LiBi3O8 (C2/m)

LiBi3O8 was built from CuAs3O8 (C2/m) by replacing Cu by Li, then replacing As by Bi.

Method
VASP relaxed the cell in r2SCAN, with PBE PAW potentials (Li_sv, O, Bi_d), a 520 eV cutoff, Gaussian smearing of 0.1 eV. A copy was also relaxed with the machine-learned potential SevenNet-0 and mBEEF (VASP).

Computing times, on virtual CPUs of a shared Intel Xeon server
Method | k-points | One run
r2SCAN (VASP) | 6×6×4 | 4.5 min on 2 CPUs
SCAN (VASP) | 6×6×4 | 5.2 min on 2 CPUs
mBEEF (VASP) | 6×6×4 | 3.1 min on 4 CPUs
HSE06 (VASP) | 8×8×6 | 2.2 h on 16 CPUs
SevenNet-0 | n/a | under 1 s on 1 CPU
One run is the wall time to compute the 12-atom cell from scratch, at fixed geometry with those k-points, plus any analysis of its bands, orbitals and charges, which differs between methods. HSE06 (VASP) takes its exact exchange from every second k-point along each axis.

The cell's proportions changed by 36% as it relaxed. A machine-learned potential finds that this structure, once disturbed, distorts and gains at least 68 meV per atom. mBEEF is a meta-GGA that was fitted to molecules, solids and adsorption together. The density of states is a broadened average over interpolated bands, and can be 20% or more from the value at the Fermi level itself.

Structure
The crystal is monoclinic (C2/m). Its primitive cell in POSCAR format:
LiBi3O8
1.0
2.4445 -4.9539 0.2684
5.5141 -0.3341 0.2684
-0.1797 0.1194 6.2627
O Li Bi
8 1 3
Direct
0.2175 0.2175 0.4744
0.7825 0.7825 0.5256
0.215 0.215 0.9452
0.785 0.785 0.0548
0.7575 0.261 0.7535
0.2425 0.739 0.2465
0.739 0.2425 0.2465
0.261 0.7575 0.7535
0 0 0
0 0 0.5
0.3333 0.3333 0.1981
0.6667 0.6667 0.8019

Stability
At 0 K, SevenNet-0 finds it unstable against strain.

Properties
Formation energy (eV/atom): r2SCAN gives −0.855, SevenNet-0 gives −0.778, mBEEF gives −0.903
Volume per atom (Å³): r2SCAN gives 13.86, SevenNet-0 gives 15.21, mBEEF gives 14.76
Density of states within 0.4 eV of E_F (states/eV per atom): r2SCAN gives 0.11, mBEEF gives 0.12

It has no band gap in r2SCAN, and the states at the Fermi level are mainly O p. In Quantum ESPRESSO, PBEsol gives a formation energy of −0.741 eV/atom (while in VASP it gives −0.821 eV/atom).